Relaxed structures: XeF2

The crystal structure of XeF2 was changed from I4/mmm to rutile or fluorite. The composition was held, and the atoms and the lattice relaxed within each structure's symmetry.

XeF2 (I4/mmm), relaxed in r2SCAN+D4:
{"group": "I4/mmm", "cell": {"a": 4.22, "c": 7.064}, "sites": [["F", "4e", 0, 0, 0.2849], ["Xe", "2a", 0, 0, 0]]}

XeF2 (Fm-3m), unstable to distortion according to a learned potential, relaxed in rVV10:
{"group": "Fm-3m", "cell": {"a": 6.254}, "sites": [["F", "8c", 0.25, 0.25, 0.25], ["Xe", "4a", 0, 0, 0]]}

XeF2 (Fm-3m), unstable to distortion according to a learned potential, relaxed in r2SCAN+D4:
{"group": "Fm-3m", "cell": {"a": 6.211}, "sites": [["F", "8c", 0.25, 0.25, 0.25], ["Xe", "4a", 0, 0, 0]]}
